Relaxed structures: TaNb2Cr2N5

Hydrostatic pressure was applied to TaNb2Cr2N5. The atoms and the lattice relaxed at each pressure.

TaNb2Cr2N5 (Imm2), spin-polarized, unstable to distortion according to a learned potential, relaxed in r2SCAN:
{"group": "Imm2", "cell": {"a": 3.046, "b": 4.28, "c": 15.473}, "sites": [["Cr", "2b", 0, 0.5, 0.605], ["Cr", "2b", 0, 0.5, 0.7939], ["N", "2a", 0, 0, 0.0096], ["N", "2a", 0, 0, 0.1995], ["N", "2a", 0, 0, 0.388], ["N", "2a", 0, 0, 0.5992], ["N", "2a", 0, 0, 0.8041], ["Nb", "2b", 0, 0.5, 0.2008], ["Nb", "2b", 0, 0.5, 0.995], ["Ta", "2b", 0, 0.5, 0.4048]]}

TaNb2Cr2N5 (Imm2), spin-polarized, unstable to distortion according to a learned potential, relaxed in HSE06:
{"group": "Imm2", "cell": {"a": 3.028, "b": 4.252, "c": 15.434}, "sites": [["Cr", "2b", 0, 0.5, 0.605], ["Cr", "2b", 0, 0.5, 0.794], ["N", "2a", 0, 0, 0.0115], ["N", "2a", 0, 0, 0.1997], ["N", "2a", 0, 0, 0.3866], ["N", "2a", 0, 0, 0.5989], ["N", "2a", 0, 0, 0.8039], ["Nb", "2b", 0, 0.5, 0.2007], ["Nb", "2b", 0, 0.5, 0.9939], ["Ta", "2b", 0, 0.5, 0.4058]]}

TaNb2Cr2N5 (Imm2), at 5 GPa, spin-polarized, relaxed in r2SCAN:
{"group": "Imm2", "cell": {"a": 3.028, "b": 4.258, "c": 15.38}, "sites": [["Cr", "2b", 0, 0.5, 0.605], ["Cr", "2b", 0, 0.5, 0.7939], ["N", "2a", 0, 0, 0.0103], ["N", "2a", 0, 0, 0.1995], ["N", "2a", 0, 0, 0.3875], ["N", "2a", 0, 0, 0.599], ["N", "2a", 0, 0, 0.8041], ["Nb", "2b", 0, 0.5, 0.2008], ["Nb", "2b", 0, 0.5, 0.9948], ["Ta", "2b", 0, 0.5, 0.4051]]}

TaNb2Cr2N5 (Imm2), at 5 GPa, spin-polarized, relaxed in PBEsol:
{"group": "Imm2", "cell": {"a": 3.018, "b": 4.226, "c": 15.085}, "sites": [["Cr", "2b", 0, 0.5, 0.605], ["Cr", "2b", 0, 0.5, 0.7927], ["N", "2a", 0, 0, 0.0109], ["N", "2a", 0, 0, 0.1992], ["N", "2a", 0, 0, 0.3876], ["N", "2a", 0, 0, 0.5985], ["N", "2a", 0, 0, 0.8045], ["Nb", "2b", 0, 0.5, 0.2009], ["Nb", "2b", 0, 0.5, 0.9954], ["Ta", "2b", 0, 0.5, 0.4054]]}

TaNb2Cr2N5 (Imm2), at 5 GPa, spin-polarized, relaxed in HSE06:
{"group": "Imm2", "cell": {"a": 3.012, "b": 4.232, "c": 15.345}, "sites": [["Cr", "2b", 0, 0.5, 0.605], ["Cr", "2b", 0, 0.5, 0.7939], ["N", "2a", 0, 0, 0.0119], ["N", "2a", 0, 0, 0.1996], ["N", "2a", 0, 0, 0.3863], ["N", "2a", 0, 0, 0.5988], ["N", "2a", 0, 0, 0.8039], ["Nb", "2b", 0, 0.5, 0.2007], ["Nb", "2b", 0, 0.5, 0.9938], ["Ta", "2b", 0, 0.5, 0.4061]]}

TaNb2Cr2N5 (Imm2), at 10 GPa, spin-polarized, relaxed in r2SCAN:
{"group": "Imm2", "cell": {"a": 3.012, "b": 4.237, "c": 15.295}, "sites": [["Cr", "2b", 0, 0.5, 0.6049], ["Cr", "2b", 0, 0.5, 0.7937], ["N", "2a", 0, 0, 0.0108], ["N", "2a", 0, 0, 0.1995], ["N", "2a", 0, 0, 0.3871], ["N", "2a", 0, 0, 0.5989], ["N", "2a", 0, 0, 0.8042], ["Nb", "2b", 0, 0.5, 0.2008], ["Nb", "2b", 0, 0.5, 0.9947], ["Ta", "2b", 0, 0.5, 0.4054]]}

TaNb2Cr2N5 (Imm2), at 10 GPa, spin-polarized, relaxed in PBEsol:
{"group": "Imm2", "cell": {"a": 3.005, "b": 4.207, "c": 14.998}, "sites": [["Cr", "2b", 0, 0.5, 0.6051], ["Cr", "2b", 0, 0.5, 0.7926], ["N", "2a", 0, 0, 0.0114], ["N", "2a", 0, 0, 0.1991], ["N", "2a", 0, 0, 0.3872], ["N", "2a", 0, 0, 0.5984], ["N", "2a", 0, 0, 0.8046], ["Nb", "2b", 0, 0.5, 0.2009], ["Nb", "2b", 0, 0.5, 0.9952], ["Ta", "2b", 0, 0.5, 0.4056]]}

TaNb2Cr2N5 (Imm2), at 10 GPa, spin-polarized, relaxed in HSE06:
{"group": "Imm2", "cell": {"a": 2.996, "b": 4.213, "c": 15.262}, "sites": [["Cr", "2b", 0, 0.5, 0.6051], ["Cr", "2b", 0, 0.5, 0.7938], ["N", "2a", 0, 0, 0.0123], ["N", "2a", 0, 0, 0.1996], ["N", "2a", 0, 0, 0.386], ["N", "2a", 0, 0, 0.5987], ["N", "2a", 0, 0, 0.804], ["Nb", "2b", 0, 0.5, 0.2006], ["Nb", "2b", 0, 0.5, 0.9937], ["Ta", "2b", 0, 0.5, 0.4063]]}

TaNb2Cr2N5 (Imm2), at 15 GPa, spin-polarized, relaxed in r2SCAN:
{"group": "Imm2", "cell": {"a": 2.997, "b": 4.217, "c": 15.216}, "sites": [["Cr", "2b", 0, 0.5, 0.605], ["Cr", "2b", 0, 0.5, 0.7936], ["N", "2a", 0, 0, 0.0113], ["N", "2a", 0, 0, 0.1994], ["N", "2a", 0, 0, 0.3868], ["N", "2a", 0, 0, 0.5987], ["N", "2a", 0, 0, 0.8042], ["Nb", "2b", 0, 0.5, 0.2008], ["Nb", "2b", 0, 0.5, 0.9945], ["Ta", "2b", 0, 0.5, 0.4057]]}

TaNb2Cr2N5 (Imm2), at 15 GPa, spin-polarized, relaxed in PBEsol:
{"group": "Imm2", "cell": {"a": 2.992, "b": 4.189, "c": 14.917}, "sites": [["Cr", "2b", 0, 0.5, 0.6052], ["Cr", "2b", 0, 0.5, 0.7924], ["N", "2a", 0, 0, 0.0118], ["N", "2a", 0, 0, 0.1991], ["N", "2a", 0, 0, 0.3869], ["N", "2a", 0, 0, 0.5982], ["N", "2a", 0, 0, 0.8047], ["Nb", "2b", 0, 0.5, 0.2009], ["Nb", "2b", 0, 0.5, 0.9951], ["Ta", "2b", 0, 0.5, 0.4058]]}

TaNb2Cr2N5 (Imm2), at 15 GPa, spin-polarized, relaxed in HSE06:
{"group": "Imm2", "cell": {"a": 2.981, "b": 4.196, "c": 15.184}, "sites": [["Cr", "2b", 0, 0.5, 0.6051], ["Cr", "2b", 0, 0.5, 0.7938], ["N", "2a", 0, 0, 0.0127], ["N", "2a", 0, 0, 0.1995], ["N", "2a", 0, 0, 0.3857], ["N", "2a", 0, 0, 0.5985], ["N", "2a", 0, 0, 0.804], ["Nb", "2b", 0, 0.5, 0.2006], ["Nb", "2b", 0, 0.5, 0.9935], ["Ta", "2b", 0, 0.5, 0.4065]]}
